Triclinic Sr2Ni2Zn5F18 from first principles

The starting structure is that of Ba2Zn7F18 (P-1), with the Zn on one of its sites replaced by Ni, and Ba replaced by Sr.

Method
VASP relaxed the atoms and the lattice in PBE+U, with PBE PAW potentials (F, Ni_pv, Zn, Sr_sv), a 520 eV cutoff, Gaussian smearing of 0.05 eV, U = 6.2 eV on Ni d and 4×4×3 k-points along the computed cell's own vectors. r2SCAN was run once at that geometry, with no U, from the same starting spins. The spins are collinear and spin–orbit coupling is left out, so no moment has an orbital part. An atom's moment is the part within a sphere round it, so the atoms' moments needn't add up to the cell's. In a test, such moments on V to Ni lay typically 0.2 to 0.4 μB from measured ordered moments. In a test, a search of spin orders like the one below ended with antiparallel spins for three in four known antiferromagnets, and with parallel ones for seven in eight ferromagnets.

Computing times, on virtual CPUs of a shared server
Method | k-points | Work | Runs | Total CPU time
PBE+U (VASP) | 4×4×3 | 1 cell of 27 atoms, relaxed | 3 | 5 h
r2SCAN (VASP) | 4×4×3 | 1 cell of 27 atoms, fixed geometry | 1 | 3.9 h
A total includes any relaxation, mostly from another method's geometry, and further runs for band edges, spin states, other properties or references, whose cells and meshes can differ.

The PBE+U formation energy is against the pure elements, each relaxed by the same method but with no U on Ni. It includes the fitted corrections of Wang et al. (2021) that the Materials Project uses: −0.462 eV for each F and −2.541 eV for each Ni. In a test on known compounds, such values lay typically 0.05 eV per atom from measured enthalpies, and over 0.18 in one case of ten. It doesn't show whether the crystal is stable against other compounds.

Results
Property | Method and value
Net spin moment of the 27-atom cell | PBE+U gives 4.00 μB, r2SCAN gives 4.00 μB
Formation energy | PBE+U gives −2.883 eV/atom
Volume | PBE+U gives 12.83 Å³ per atom

In PBE+U the state given has parallel spins, and a gap at the computed k-points. Its spins started with sizes of 3 μB on Ni. The crystal was first relaxed from a start with parallel spins, and one other pattern of signs was then tried at that geometry. The first state is the one given. The other had antiparallel spins that cancel, and lay within 1 meV per atom of Ni of it, above or below. So small a difference leaves the true order open. The relaxation kept the symmetry of the atoms and their starting spins. Any distortions of under 0.02 Å were then averaged out.

Structure
The crystal is triclinic (P-1). Its 27-atom cell in fractional coordinates:
a, b, c = 6.876, 7.362, 7.613 Å; α, β, γ = 93.61°, 95.21°, 114.71°
F 0.5122 0.5367 0.3188
F 0.4878 0.4633 0.6812
F 0.1103 0.7586 0.9211
F 0.8897 0.2414 0.0789
F 0.6984 0.9756 0.5574
F 0.3016 0.0244 0.4426
F 0.95 0.73 0.5757
F 0.05 0.27 0.4243
F 0.913 0.8707 0.2357
F 0.087 0.1293 0.7643
F 0.6917 0.8274 0.8821
F 0.3083 0.1726 0.1179
F 0.144 0.6215 0.309
F 0.856 0.3785 0.691
F 0.516 0.9231 0.1906
F 0.484 0.0769 0.8094
F 0.6857 0.4862 0.0159
F 0.3143 0.5138 0.9841
Ni 0.6107 0.7114 0.1188
Ni 0.3893 0.2886 0.8812
Zn 0 0 0.5
Zn 0.1981 0.866 0.1753
Zn 0.8019 0.134 0.8247
Zn 0.8101 0.6205 0.7907
Zn 0.19 0.3795 0.2093
Sr 0.3253 0.7282 0.6373
Sr 0.6747 0.2718 0.3627

Spin moments in μB, in the same order of atoms:
PBE+U: 0.02 0.02 0.00 0.00 0.00 0.00 0.00 0.00 0.02 0.02 0.02 0.02 0.00 0.00 0.02 0.02 0.05 0.05 1.84 1.84 0.00 0.00 0.00 0.00 0.00 0.00 0.00
r2SCAN: 0.04 0.04 0.00 0.00 0.00 0.00 0.00 0.00 0.03 0.03 0.03 0.03 0.00 0.00 0.03 0.03 0.07 0.07 1.76 1.76 0.00 0.00 0.00 0.00 0.00 0.00 0.00